Relaxed structures from a DFT study of Al on Sb's site in Sb2Te3 (R-3m)

They can include metastable forms and reference structures, such as a clean host or a free molecule. Learned potentials proposed many of the starting structures, and made any amorphous part.

A periodic cell (Sb2Te3), relaxed in r2SCAN+rVV10:
{"group": "P-1", "cell": {"a": 11.341, "b": 11.434, "c": 14.849, "alpha": 77.5, "beta": 70.89, "gamma": 64.84}, "sites": [["Sb", "2i", 0.0766, 0.8086, 0.6793], ["Sb", "2i", 0.0766, 0.8086, 0.1793], ["Sb", "2i", 0.1234, 0.1914, 0.0207], ["Sb", "2i", 0.1235, 0.1914, 0.5207], ["Sb", "2i", 0.2766, 0.8086, 0.8793], ["Sb", "2i", 0.2766, 0.8086, 0.3793], ["Sb", "2i", 0.3234, 0.1914, 0.2207], ["Sb", "2i", 0.3235, 0.1914, 0.7207], ["Sb", "2i", 0.4766, 0.8086, 0.5793], ["Sb", "2i", 0.4766, 0.8086, 0.0793], ["Te", "1a", 0, 0, 0], ["Te", "1b", 0, 0, 0.5], ["Te", "2i", 0.0552, 0.3563, 0.3423], ["Te", "2i", 0.0552, 0.3563, 0.8423], ["Te", "2i", 0.1448, 0.6437, 0.3577], ["Te", "2i", 0.1448, 0.6437, 0.8577], ["Te", "2i", 0.2, 0, 0.7], ["Te", "2i", 0.2, 0, 0.2], ["Te", "2i", 0.2552, 0.3564, 0.5422], ["Te", "2i", 0.2552, 0.3563, 0.0423], ["Te", "2i", 0.3448, 0.6437, 0.5577], ["Te", "2i", 0.3448, 0.6436, 0.0578], ["Te", "2i", 0.4, 0, 0.4], ["Te", "2i", 0.4, 0, 0.9], ["Te", "2i", 0.4552, 0.3564, 0.7422], ["Te", "2i", 0.4552, 0.3563, 0.2423]]}

A periodic cell (1 Al, 19 Sb and 30 Te atoms), relaxed in r2SCAN+rVV10:
50
Lattice="10.7161 -3.7122 0 -4.2864 2.4748 -10.3073 0 14.8487 0" pbc="T T T"
Te -2.152 6.2 -10.275
Te 2.151 6.191 -10.296
Te 6.42 6.193 -10.288
Te 0.003 9.916 -10.299
Te 2.153 13.749 -10.26
Te 0.106 2.421 -10.239
Te 4.163 2.43 -10.221
Al 2.129 1.221 -8.51
Sb 0.039 12.404 -8.359
Sb 4.281 12.383 -8.358
Sb 6.374 1.255 -8.308
Sb -0.003 4.927 -8.319
Sb 4.263 4.93 -8.296
Sb -2.127 8.675 -8.296
Sb 2.149 8.66 -8.318
Sb 6.443 8.687 -8.324
Sb -2.109 16.107 -8.347
Te 4.068 0.117 -6.816
Te 2.113 3.467 -6.821
Te 0.155 14.949 -6.821
Te -2.174 3.735 -6.608
Te 6.415 3.744 -6.597
Te -0.001 7.427 -6.606
Te 4.263 7.439 -6.613
Te -2.136 11.214 -6.618
Te 2.129 11.166 -6.632
Te 6.417 11.177 -6.639
Te 6.429 -1.211 -3.738
Te 4.314 2.503 -3.663
Te 8.604 2.466 -3.676
Te 6.445 6.174 -3.681
Te 0.013 9.898 -3.675
Te 4.286 9.9 -3.69
Te 8.615 9.95 -3.703
Te 2.16 13.63 -3.691
Te 0.045 2.507 -3.65
Te 2.149 6.172 -3.636
Sb 8.581 -2.449 -1.984
Sb 2.145 1.264 -1.964
Sb 6.434 1.266 -1.99
Sb 6.449 8.663 -2.021
Sb 0.004 12.4 -1.98
Sb 4.292 12.393 -2.028
Sb 0.011 4.992 -1.939
Sb 4.288 4.964 -1.913
Sb 8.581 4.965 -1.949
Sb 2.129 8.692 -1.944
Te 0.001 0.026 -0.013
Te 8.557 7.436 -0.015
Te 2.137 11.168 -0.006

A periodic cell (1 Al, 37 Sb and 57 Te atoms), relaxed in r2SCAN+rVV10:
95
Lattice="-4.2864 9.8991 -10.3073 -15.0026 3.7122 0 -4.2864 12.3739 10.3073" pbc="T T T"
Te -4.288 9.905 -10.299
Sb -17.152 12.367 -8.337
Sb -12.866 12.371 -8.345
Sb -8.581 12.367 -8.344
Te -4.285 7.421 -6.657
Te -14.991 11.137 -6.663
Te -10.711 11.134 -6.659
Te -6.429 11.14 -6.658
Te -8.575 14.845 -6.659
Te -17.141 14.855 -6.665
Te -12.846 14.854 -6.666
Te -17.146 9.902 -3.65
Te -4.294 9.905 -3.668
Te -12.859 17.315 -3.661
Te -10.717 6.19 -3.646
Te -6.421 6.196 -3.645
Te -12.852 9.907 -3.64
Te -8.566 9.909 -3.644
Te -15.002 13.612 -3.644
Te -10.693 13.605 -3.624
Te -6.43 13.618 -3.639
Te -17.154 17.314 -3.633
Te -8.562 17.321 -3.626
Sb -12.853 4.961 -1.966
Sb -8.562 4.959 -1.957
Sb -4.276 4.954 -1.966
Sb -14.985 8.671 -1.959
Sb -10.7 8.668 -1.958
Sb -6.415 8.676 -1.968
Sb -17.135 12.375 -1.983
Sb -8.572 12.388 -1.963
Sb -19.294 16.094 -1.969
Sb -14.998 16.088 -1.958
Sb -12.852 19.806 -1.958
Sb -8.559 19.807 -1.957
Sb -12.852 12.375 -1.935
Sb -10.701 16.103 -1.935
Sb -6.416 16.099 -1.942
Sb -17.146 19.809 -1.948
Te -10.712 3.715 0
Te -6.427 3.711 -0.011
Te -2.144 3.719 -0.003
Te -12.856 7.432 -0.001
Te -8.57 7.427 -0.004
Te -15.006 11.135 -0.007
Te -10.717 11.141 -0.002
Te -12.857 14.842 0.014
Te -8.578 14.84 0.008
Te -19.288 18.553 0.005
Te -15.014 18.563 0.01
Te -10.719 18.558 0.014
Te -21.432 22.272 0.011
Te -17.146 22.271 0.005
Te -12.867 22.268 0.007
Te -4.288 7.565 0.069
Te -6.321 11.065 0.075
Te -17.246 14.79 0.066
Al -4.302 9.882 1.788
Sb -17.181 9.909 1.95
Sb -15.016 6.188 1.965
Sb -10.721 6.186 1.961
Sb -6.424 6.192 1.951
Sb -12.877 9.897 1.973
Sb -8.559 9.896 1.959
Sb -15.047 13.601 1.974
Sb -10.736 13.598 1.983
Sb -6.434 13.565 1.965
Sb -17.17 17.292 1.975
Sb -12.882 17.31 1.971
Sb -8.581 17.304 1.975
Sb -19.303 21.011 1.973
Sb -15.019 21.018 1.975
Sb -10.729 21.027 1.971
Te -17.355 12.478 3.448
Te -19.299 15.838 3.445
Te -6.26 8.748 3.474
Te -15.017 8.681 3.643
Te -10.705 8.664 3.635
Te -12.88 12.366 3.664
Te -8.577 12.369 3.661
Te -15.011 16.072 3.662
Te -10.724 16.085 3.657
Te -6.42 16.063 3.654
Te -17.16 19.781 3.663
Te -12.86 19.791 3.656
Te -15.012 11.141 6.673
Te -10.717 11.135 6.663
Te -6.43 11.154 6.678
Te -12.864 14.848 6.664
Te -17.155 14.853 6.668
Te -8.575 14.883 6.681
Te -19.294 18.555 6.665
Sb -15 13.625 8.345
Sb -10.721 13.613 8.355
Sb -6.412 13.625 8.363

A periodic cell (1 Al, 37 Sb and 57 Te atoms), relaxed in r2SCAN+rVV10:
95
Lattice="-4.2864 9.8991 -10.3073 -15.0026 3.7122 0 -4.2864 12.3739 10.3073" pbc="T T T"
Te -4.287 9.902 -10.298
Sb -17.142 12.374 -8.316
Sb -12.861 12.38 -8.322
Sb -8.578 12.375 -8.323
Te -4.285 7.422 -6.621
Te -14.999 11.138 -6.62
Te -10.719 11.132 -6.624
Te -6.434 11.144 -6.622
Te -17.148 14.858 -6.619
Te -12.85 14.867 -6.624
Te -8.574 14.855 -6.62
Te -10.714 6.187 -3.68
Te -6.426 6.192 -3.679
Te -17.141 9.904 -3.684
Te -12.856 9.901 -3.68
Te -8.567 9.903 -3.678
Te -4.282 9.902 -3.704
Te -14.99 13.61 -3.679
Te -10.695 13.608 -3.665
Te -6.424 13.614 -3.677
Te -17.143 17.318 -3.681
Te -12.856 17.318 -3.664
Te -8.582 17.32 -3.666
Sb -4.284 4.938 -1.994
Sb -12.857 4.952 -1.981
Sb -8.571 4.95 -1.971
Sb -14.995 8.659 -1.98
Sb -10.714 8.664 -1.974
Sb -6.422 8.668 -1.987
Sb -17.14 12.378 -1.993
Sb -12.857 12.364 -1.951
Sb -8.585 12.386 -1.988
Sb -19.288 16.087 -1.989
Sb -14.988 16.091 -1.991
Sb -6.431 16.096 -1.967
Sb -17.153 19.804 -1.975
Sb -12.865 19.807 -1.968
Sb -8.57 19.798 -1.974
Sb -10.705 16.093 -1.942
Te -10.712 3.714 0.006
Te -6.427 3.717 -0.006
Te -2.147 3.717 -0.002
Te -12.857 7.431 0
Te -8.57 7.427 -0.003
Te -15.005 11.132 -0.009
Te -10.712 11.14 0.002
Te -12.866 14.844 0.009
Te -8.575 14.839 0.009
Te -19.288 18.558 -0.002
Te -15.012 18.553 0.001
Te -10.723 18.558 0.015
Te -21.433 22.272 0.011
Te -17.148 22.271 0.005
Te -12.867 22.271 0.015
Te -4.285 7.562 0.073
Te -6.314 11.071 0.075
Te -17.253 14.784 0.069
Al -4.298 9.89 1.811
Sb -15.008 6.196 1.983
Sb -10.714 6.195 1.987
Sb -6.415 6.211 1.974
Sb -17.174 9.92 1.975
Sb -12.866 9.902 1.995
Sb -8.543 9.897 1.983
Sb -15.045 13.612 1.978
Sb -10.732 13.604 1.994
Sb -6.421 13.57 1.978
Sb -17.163 17.289 1.972
Sb -12.871 17.315 1.99
Sb -8.574 17.309 1.989
Sb -19.297 21.015 1.995
Sb -15.018 21.019 1.987
Sb -10.722 21.036 1.99
Te -6.257 8.76 3.493
Te -17.337 12.477 3.486
Te -19.291 15.864 3.484
Te -15.016 8.681 3.687
Te -10.7 8.666 3.687
Te -12.891 12.373 3.693
Te -8.576 12.37 3.691
Te -15.02 16.078 3.689
Te -10.722 16.084 3.693
Te -6.424 16.063 3.689
Te -17.166 19.77 3.691
Te -12.867 19.796 3.689
Te -15.023 11.145 6.625
Te -10.715 11.142 6.627
Te -6.436 11.131 6.64
Te -17.15 14.847 6.632
Te -12.858 14.846 6.63
Te -8.569 14.867 6.641
Te -19.289 18.538 6.625
Sb -15.007 13.616 8.328
Sb -10.728 13.611 8.347
Sb -6.417 13.607 8.347

A periodic cell (38 Sb and 57 Te atoms), relaxed in r2SCAN+rVV10:
95
Lattice="-4.2864 9.8991 -10.3073 -15.0026 3.7122 0 -4.2864 12.3739 10.3073" pbc="T T T"
Sb -17.146 12.373 -8.326
Sb -12.864 12.371 -8.327
Sb -8.577 12.369 -8.329
Te -4.289 7.424 -6.625
Te -15.004 11.136 -6.624
Te -10.72 11.135 -6.626
Te -6.432 11.136 -6.626
Te -12.862 14.848 -6.623
Te -8.573 14.845 -6.624
Te -17.151 14.852 -6.626
Te -10.715 6.187 -3.682
Te -6.429 6.187 -3.684
Te -17.144 9.901 -3.682
Te -12.857 9.9 -3.681
Te -8.571 9.9 -3.683
Te -4.284 9.901 -3.683
Te -14.999 13.611 -3.683
Te -10.713 13.612 -3.683
Te -6.426 13.614 -3.681
Te -17.144 17.324 -3.682
Te -12.855 17.323 -3.682
Te -8.568 17.323 -3.679
Sb -12.857 4.952 -1.98
Sb -8.57 4.953 -1.979
Sb -4.287 4.954 -1.98
Sb -15.001 8.666 -1.98
Sb -10.713 8.664 -1.979
Sb -6.427 8.665 -1.982
Sb -17.142 12.378 -1.98
Sb -12.855 12.377 -1.981
Sb -8.571 12.378 -1.981
Sb -19.286 16.088 -1.98
Sb -14.999 16.089 -1.98
Sb -10.712 16.089 -1.979
Sb -6.423 16.09 -1.976
Sb -17.144 19.803 -1.982
Sb -12.857 19.8 -1.98
Sb -8.568 19.8 -1.977
Te 0 0 0
Te -10.715 3.713 0.002
Te -6.431 3.711 -0.001
Te -2.147 3.712 -0.004
Te -12.858 7.426 0
Te -8.572 7.424 0.002
Te -4.291 7.425 -0.002
Te -15.004 11.137 0
Te -10.717 11.139 0
Te -6.431 11.135 -0.002
Te -17.145 14.85 0.002
Te -12.859 14.847 0
Te -8.572 14.848 0
Te -19.285 18.56 0.002
Te -15.003 18.561 -0.002
Te -10.717 18.559 0
Te -21.429 22.274 0.004
Te -17.144 22.274 0.001
Te -12.86 22.272 -0.002
Sb -15.007 6.186 1.977
Sb -10.719 6.185 1.98
Sb -6.432 6.182 1.983
Sb -17.152 9.895 1.976
Sb -12.864 9.896 1.979
Sb -8.577 9.896 1.979
Sb -4.289 9.898 1.98
Sb -15.005 13.608 1.981
Sb -10.72 13.609 1.98
Sb -6.434 13.607 1.98
Sb -17.148 17.32 1.982
Sb -12.863 17.322 1.979
Sb -8.575 17.319 1.98
Sb -19.289 21.032 1.979
Sb -15.006 21.032 1.979
Sb -10.718 21.033 1.979
Te -15.008 8.662 3.68
Te -10.72 8.662 3.682
Te -6.432 8.662 3.683
Te -17.149 12.371 3.681
Te -12.862 12.373 3.683
Te -8.577 12.374 3.682
Te -19.291 16.084 3.683
Te -15.004 16.085 3.683
Te -10.718 16.085 3.681
Te -6.431 16.084 3.682
Te -17.146 19.798 3.684
Te -12.861 19.798 3.682
Te -15.002 11.14 6.624
Te -10.713 11.137 6.624
Te -6.424 11.133 6.625
Te -17.143 14.85 6.625
Te -8.572 14.849 6.624
Te -12.855 14.85 6.626
Te -19.286 18.561 6.625
Sb -14.998 13.616 8.328
Sb -10.711 13.614 8.327
Sb -6.429 13.612 8.326

A periodic cell (Sb2Te3), relaxed in HSE06:
{"group": "P-1", "cell": {"a": 4.286, "b": 4.286, "c": 10.6, "alpha": 78.34, "beta": 90.0, "gamma": 60.0}, "sites": [["Sb", "2i", 0.3968, 0.208, 0.1904], ["Te", "1a", 0, 0, 0], ["Te", "2i", 0.2178, 0.5718, 0.6467]]}

A periodic cell (1 Al, 19 Sb and 30 Te atoms), relaxed in HSE06:
50
Lattice="10.7161 -3.7122 0 -4.2864 2.4748 -10.3073 0 14.8487 0" pbc="T T T"
Te -2.147 6.205 -10.282
Te 2.149 6.192 -10.301
Te 6.42 6.196 -10.296
Te 0.002 9.916 -10.302
Te 2.155 13.753 -10.254
Te 0.105 2.424 -10.235
Te 4.159 2.428 -10.212
Al 2.128 1.219 -8.54
Sb 0.044 12.406 -8.368
Sb 4.277 12.393 -8.367
Sb -2.099 16.102 -8.357
Sb 6.368 1.251 -8.321
Sb 0 4.917 -8.331
Sb 4.265 4.924 -8.31
Sb -2.123 8.673 -8.312
Sb 2.149 8.658 -8.33
Sb 6.451 8.685 -8.332
Te 4.067 0.124 -6.851
Te 2.115 3.458 -6.867
Te 0.164 14.948 -6.858
Te -2.177 3.73 -6.652
Te 4.261 7.441 -6.657
Te -2.135 11.207 -6.66
Te 2.127 11.17 -6.675
Te 6.414 11.174 -6.682
Te 6.417 3.742 -6.638
Te -0.007 7.434 -6.645
Te 6.436 -1.219 -3.691
Te 4.287 9.902 -3.656
Te 8.605 9.942 -3.654
Te 0.043 2.504 -3.606
Te 4.321 2.504 -3.619
Te 8.599 2.472 -3.64
Te 2.138 6.18 -3.586
Te 6.445 6.186 -3.638
Te 0.018 9.896 -3.638
Te 2.163 13.626 -3.649
Sb 8.582 -2.453 -1.967
Sb 2.139 1.269 -1.96
Sb 6.435 1.265 -1.98
Sb 6.443 8.652 -2.012
Sb 0.005 12.397 -1.967
Sb 4.294 12.394 -2.014
Sb 0.007 5 -1.931
Sb 4.283 4.969 -1.898
Sb 8.583 4.971 -1.934
Sb 2.131 8.699 -1.929
Te 0.001 0.026 -0.015
Te 8.561 7.438 -0.012
Te 2.135 11.163 -0.008

A periodic cell (Sb2Te3), relaxed in DD-RSH-CAM:
{"group": "P-1", "cell": {"a": 4.286, "b": 4.286, "c": 10.6, "alpha": 78.34, "beta": 90.0, "gamma": 60.0}, "sites": [["Sb", "2i", 0.3972, 0.2067, 0.1917], ["Te", "1a", 0, 0, 0], ["Te", "2i", 0.2173, 0.574, 0.6442]]}

A periodic cell (1 Al, 19 Sb and 30 Te atoms), relaxed in DD-RSH-CAM:
50
Lattice="10.7161 -3.7122 0 -4.2864 2.4748 -10.3073 0 14.8487 0" pbc="T T T"
Te -2.149 6.203 -10.278
Te 2.148 6.191 -10.301
Te 6.419 6.191 -10.294
Te 0.001 9.917 -10.3
Te 2.156 13.746 -10.26
Te 0.1 2.426 -10.236
Te 4.162 2.432 -10.215
Al 2.127 1.216 -8.527
Sb 0.043 12.405 -8.362
Sb 4.273 12.395 -8.358
Sb 6.366 1.255 -8.31
Sb 0.002 4.922 -8.318
Sb 4.263 4.927 -8.297
Sb -2.125 8.678 -8.3
Sb 2.145 8.658 -8.32
Sb 6.452 8.682 -8.325
Sb -2.102 16.101 -8.349
Te 4.058 0.129 -6.821
Te 2.114 3.448 -6.844
Te 0.165 14.947 -6.838
Te 2.124 11.167 -6.65
Te 6.407 11.177 -6.664
Te -2.184 3.736 -6.627
Te 6.417 3.745 -6.609
Te -0.011 7.433 -6.619
Te 4.264 7.445 -6.635
Te -2.133 11.21 -6.634
Te 6.435 -1.218 -3.717
Te 8.603 2.472 -3.667
Te 6.452 6.181 -3.665
Te 0.023 9.893 -3.662
Te 4.29 9.902 -3.685
Te 8.608 9.942 -3.677
Te 2.166 13.622 -3.674
Te 0.043 2.508 -3.628
Te 4.327 2.506 -3.632
Te 2.144 6.18 -3.604
Sb 8.582 -2.447 -1.981
Sb 2.143 1.263 -1.967
Sb 6.439 1.261 -1.987
Sb 6.44 8.659 -2.018
Sb 0.006 12.397 -1.981
Sb 4.293 12.391 -2.022
Sb 0.002 4.992 -1.94
Sb 4.289 4.975 -1.913
Sb 8.581 4.967 -1.948
Sb 2.135 8.698 -1.943
Te 0.001 0.025 -0.015
Te 8.559 7.437 -0.01
Te 2.135 11.161 -0.008
